Crystal record: Pb3ZnS2Se2 (Cmmm)

This crystal was derived from Pb3SnS2Se2 (Cmmm; itself made from PbSe by substitution) by replacing Sn by Zn.

Structure relaxed by PBEsol in the program VASP. Relaxed separately: the machine-learned potential PET-OMAD-S and r2SCAN (VASP).

Computing times, on virtual CPUs of a shared Intel Xeon server
Method | k-points | One run
PBEsol (VASP) | 4×4×6 | 2.2 min on 1 CPU
r2SCAN (VASP) | 4×4×6 | 3.8 min on 2 CPUs
PET-OMAD-S | n/a | under 1 s on 1 CPU
One run is the wall time to compute the 8-atom cell from scratch, at fixed geometry with those k-points, plus any analysis of its bands, orbitals and charges, which differs between methods.

A machine-learned potential finds that this structure, once disturbed, distorts and gains at least 52 meV per atom. The formation energy's elemental references include the S8 molecule.

Orthorhombic, Cmmm (No. 65), with a = 8.239 Å, b = 11.890 Å, c = 4.017 Å
S 4j (0, 0.2494, 1/2)
Se 4g (0.211, 0, 0)
Zn 2d (0, 0, 1/2)
Pb 4e (1/4, 1/4, 0), 2c (0, 1/2, 1/2)

Zn has 2 S at 2.97 and 4 Se at 2.66 Å.

Property | Method and value
Formation energy (eV/atom) | PBEsol gives −0.463, PET-OMAD-S gives −0.471
Volume per atom (Å³) | PBEsol gives 24.59, PET-OMAD-S gives 24.61, r2SCAN gives 25.49
Bulk modulus (GPa) | PBEsol gives 57, PET-OMAD-S gives 52
Shear modulus (GPa) | PBEsol gives 25, PET-OMAD-S gives 22
Debye temperature from elasticity (K) | PBEsol gives 208, PET-OMAD-S gives 196
Highest TO phonon at Γ (cm⁻¹) | PBEsol gives 251, PET-OMAD-S gives 243

It has no band gap in PBEsol. The hybrid M05 in the program VASP has no result, as it ends with partly filled bands, in which exact exchange at long range can trap a run. The hybrid HSE06 in the program VASP has no result, as it failed a test of convergence.

At 0 K, PBEsol finds it unstable, with imaginary vibration at the zone centre (down to 121i cm⁻¹).